Relaxed structures: Ta5W4Mo

Films of Ta5W4Mo were cut with (110) or (101) faces. Each has the bulk's composition, and bare surfaces. Indices refer to the conventional cell of the ordered crystal (P4/mmm). On the cubic axes of the simpler crystal in which Mo and W aren't told apart, (110) is of the type {110} and (101) is of the type {510}. The in-plane lattice was held at the bulk's, and all atoms relaxed.

The (110) surface of Ta5W4Mo (P4/mmm), 9.1 Å film, relaxed in r2SCAN:
40
Lattice="16.1202 0 0 0 4.5582 0 0 0 19.8014" pbc="T T F"
W 1.608 0 6.542
W 4.829 0 6.543
Mo 8.06 0 6.503
W 11.292 0 6.543
W 14.512 0 6.542
Ta 0 2.279 6.519
Ta 3.226 2.279 6.523
Ta 6.448 2.279 6.548
Ta 9.672 2.279 6.548
Ta 12.894 2.279 6.523
W 1.611 2.279 8.748
Mo 8.06 2.279 8.747
W 14.509 2.279 8.748
Ta 0 0 8.756
Ta 3.227 0 8.756
Ta 6.46 0 8.753
Ta 9.66 0 8.753
Ta 12.894 0 8.756
W 4.836 2.279 8.752
W 11.284 2.279 8.752
W 4.836 0 11.05
W 11.284 0 11.05
Ta 0 2.279 11.045
Ta 3.227 2.279 11.046
Ta 6.46 2.279 11.049
Ta 9.66 2.279 11.049
Ta 12.894 2.279 11.046
W 1.611 0 11.054
Mo 8.06 0 11.055
W 14.509 0 11.054
Ta 0 0 13.282
Ta 3.226 0 13.279
Ta 6.448 0 13.253
Ta 9.672 0 13.253
Ta 12.894 0 13.279
W 1.608 2.279 13.26
W 4.829 2.279 13.259
Mo 8.06 2.279 13.298
W 11.292 2.279 13.259
W 14.512 2.279 13.26

The (110) surface of Ta5W4Mo (P4/mmm), 9.1 Å film, relaxed in PBEsol:
40
Lattice="16.0237 0 0 0 4.5325 0 0 0 19.8014" pbc="T T F"
Mo 8.012 0 6.539
Ta 0 2.266 6.533
Ta 3.207 2.266 6.537
Ta 12.817 2.266 6.537
W 1.599 0 6.565
W 4.802 0 6.568
W 11.222 0 6.568
W 14.424 0 6.565
Ta 6.412 2.266 6.562
Ta 9.612 2.266 6.562
Ta 0 0 8.762
Ta 3.208 0 8.762
Ta 6.423 0 8.76
Ta 9.601 0 8.76
Ta 12.816 0 8.762
W 1.601 2.266 8.754
W 4.808 2.266 8.758
Mo 8.012 2.266 8.753
W 11.216 2.266 8.758
W 14.422 2.266 8.754
W 1.601 0 11.048
W 4.808 0 11.043
Mo 8.012 0 11.048
W 11.216 0 11.043
W 14.422 0 11.048
Ta 0 2.266 11.04
Ta 3.208 2.266 11.04
Ta 6.423 2.266 11.041
Ta 9.601 2.266 11.041
Ta 12.816 2.266 11.04
Ta 6.412 0 13.24
Ta 9.612 0 13.24
W 1.599 2.266 13.236
W 4.802 2.266 13.233
W 11.222 2.266 13.233
W 14.424 2.266 13.236
Ta 0 0 13.268
Ta 3.207 0 13.264
Ta 12.817 0 13.264
Mo 8.012 2.266 13.262

The (101) surface of Ta5W4Mo (P4/mmm), 12.6 Å film, relaxed in r2SCAN:
40
Lattice="16.4393 0 0 0 3.2231 0 0 0 24.9517" pbc="T T F"
Ta 9.363 0 6.642
W 1.656 1.612 6.688
W 4.185 1.612 7.134
Ta 12.655 0 7.256
Ta 15.971 0 7.691
Mo 7.593 1.612 7.671
W 10.733 1.612 8.325
Ta 2.555 0 8.571
Ta 5.703 0 8.923
W 13.971 1.612 8.887
Ta 8.841 0 9.632
W 0.628 1.612 9.64
Ta 12.031 0 10.227
W 3.847 1.612 10.336
Mo 6.95 1.612 10.849
Ta 15.17 0 10.885
W 10.108 1.612 11.506
Ta 1.889 0 11.607
W 13.286 1.612 12.134
Ta 5.087 0 12.172
Ta 8.188 0 12.78
W 16.428 1.612 12.818
Ta 11.386 0 13.344
W 3.167 1.612 13.445
Ta 14.545 0 14.067
Mo 6.325 1.612 14.103
W 9.428 1.612 14.615
Ta 1.244 0 14.725
Ta 4.434 0 15.319
W 12.647 1.612 15.312
Ta 7.572 0 16.029
W 15.744 1.612 16.065
Ta 10.72 0 16.38
W 2.542 1.612 16.627
Ta 13.743 0 17.261
Mo 5.682 1.612 17.281
Ta 0.62 0 17.696
W 9.09 1.612 17.818
Ta 3.912 0 18.31
W 11.619 1.612 18.264

The (101) surface of Ta5W4Mo (P4/mmm), 12.6 Å film, relaxed in PBEsol:
40
Lattice="16.341 0 0 0 3.205 0 0 0 24.9517" pbc="T T F"
Ta 9.307 0 6.664
W 1.632 1.602 6.725
W 4.182 1.602 7.177
Ta 12.578 0 7.271
Ta 15.872 0 7.703
Mo 7.548 1.602 7.706
W 10.668 1.602 8.347
Ta 2.538 0 8.595
W 13.888 1.602 8.906
Ta 5.671 0 8.95
Ta 8.789 0 9.641
W 0.621 1.602 9.658
Ta 11.959 0 10.234
W 3.821 1.602 10.351
Ta 15.077 0 10.893
Mo 6.905 1.602 10.865
W 10.045 1.602 11.509
Ta 1.877 0 11.615
W 13.208 1.602 12.137
Ta 5.056 0 12.181
Ta 8.14 0 12.771
W 16.329 1.602 12.815
Ta 11.319 0 13.336
W 3.15 1.602 13.443
Ta 14.46 0 14.059
Mo 6.291 1.602 14.087
W 9.374 1.602 14.601
Ta 1.237 0 14.718
Ta 4.407 0 15.311
W 12.574 1.602 15.294
Ta 7.525 0 16.001
W 15.649 1.602 16.045
Ta 10.658 0 16.357
W 2.527 1.602 16.605
Ta 13.665 0 17.249
Mo 5.648 1.602 17.246
Ta 0.618 0 17.68
W 9.014 1.602 17.774
W 11.564 1.602 18.227
Ta 3.889 0 18.288
